PbSnCSe (P3m1)

This crystal was built from PbSnCS (P3m1; itself made from GaN by substitution) by replacing S by Se.

How was it computed?
The geometry is from rev-vdW-DF2 (VASP, 520 eV cutoff) under symmetry constraints. Values from LDA (GPAW) follow a separate relaxation.

Computing times, on virtual CPUs of a shared server
Method | k-points | One run
rev-vdW-DF2 (VASP) | 12×12×5 | not given
LDA (GPAW) | 12×12×5 | 4 min on 2 CPUs
SCAN (GPAW) | 12×12×5 | 4.9 min on 2 CPUs
One run is the wall time to compute the 4-atom cell from scratch, at fixed geometry with those k-points, plus any analysis of its bands, orbitals and charges, which differs between methods.

A machine-learned potential finds that this structure, once disturbed, distorts and gains at least 52 meV per atom. The formation energy's elemental references include diamond-cubic C.

Where are the atoms?
data_PbSnCSe
_symmetry_space_group_name_H-M 'P3m1'
_symmetry_Int_Tables_number 156
_cell_length_a 3.703
_cell_length_b 3.703
_cell_length_c 8.47
_cell_angle_alpha 90
_cell_angle_beta 90
_cell_angle_gamma 120
loop_
_atom_site_label
_atom_site_fract_x
_atom_site_fract_y
_atom_site_fract_z
C1 0.3333 0.6667 0.9286
Se1 0 0 0.3199
Sn1 0 0 0.97
Pb1 0.3333 0.6667 0.5315

Sn has 3 C at 2.17 and 1 Se at 2.96 Å; Pb has 3 Se at 2.79 Å.

What is known of its stability?
At 0 K, local-orbital LDA in the program CP2K finds it unstable against strain. In rev-vdW-DF2 it is unstable against its elements.

What does the calculation predict?
Method | Formation energy (eV/atom) | Volume per atom (Å³)
rev-vdW-DF2 | 0.528 | 25.15
LDA | 0.568 | 23.78

It has no band gap in rev-vdW-DF2.